Computed properties of V2AlB2 (Cmmm)

This crystal was derived from Mn2AlB2 (Cmmm) by replacing Mn by V.

We optimised the atoms and lattice with plane-wave PBEsol in VASP, keeping the symmetry. We then ran r2SCAN (GPAW) and v2-sregTM (VASP) on the result. For comparison we relaxed it with the machine-learned potential MACE-MPA-0.

Computing times, on virtual CPUs of a shared Intel Xeon server
Method | k-points | One run
PBEsol (VASP) | 12×12×12 | not given
r2SCAN (GPAW) | 12×12×12 | 6.6 min on 8 CPUs
v2-sregTM (VASP) | 12×12×12 | not given
MACE-MPA-0 | n/a | under 1 s on 1 CPU
PBEsol+DMFT (w2dynamics) | 14×14×14 | not given
One run is the wall time to compute the 5-atom cell from scratch, at fixed geometry with those k-points, plus any analysis of its bands, orbitals and charges, which differs between methods. DMFT's k-points and times are for primitive cells, which can have fewer atoms, and one run covers its bands and all the iterations of its loop.

v2-sregTM is a simplified and regularised form of Tao and Mo's meta-GGA. The density of states is a broadened average over interpolated bands, and can be 20% or more from the value at the Fermi level itself. The spins were started parallel, and another order may lie lower.

Formation energy (eV/atom): PBEsol gives −0.627, MACE-MPA-0 gives −0.668
Spin moment per atom (μB): PBEsol gives 0.19, r2SCAN gives 0.41, v2-sregTM gives 0.32
Volume per atom (Å³): PBEsol gives 10.06, MACE-MPA-0 gives 10.21
Bulk modulus (GPa): MACE-MPA-0 gives 249
Density of states at E_F (states/eV per atom): PBEsol gives 0.92, r2SCAN gives 0.38, v2-sregTM gives 0.65

It has no band gap in PBEsol, and the states at the Fermi level are mainly V d. Dynamical mean-field theory (PBEsol+DMFT in w2dynamics; U = 4.9 eV and J = 0.64 eV on V d) describes the paramagnet at 600 K. Such results depend on U and J. The paramagnet is a Fermi liquid. It has a mass enhancement of 1.4 and no large unscreened d moment.

At 0 K, MACE-MPA-0 finds no imaginary vibration in a supercell of 20 atoms.

data_V2AlB2
_symmetry_space_group_name_H-M 'Cmmm'
_symmetry_Int_Tables_number 65
_cell_length_a 2.979
_cell_length_b 11.101
_cell_length_c 3.042
_cell_angle_alpha 90
_cell_angle_beta 90
_cell_angle_gamma 90
loop_
_atom_site_label
_atom_site_fract_x
_atom_site_fract_y
_atom_site_fract_z
B1 0 0.2924 0.5
Al1 0 0.5 0.5
V1 0 0.1473 0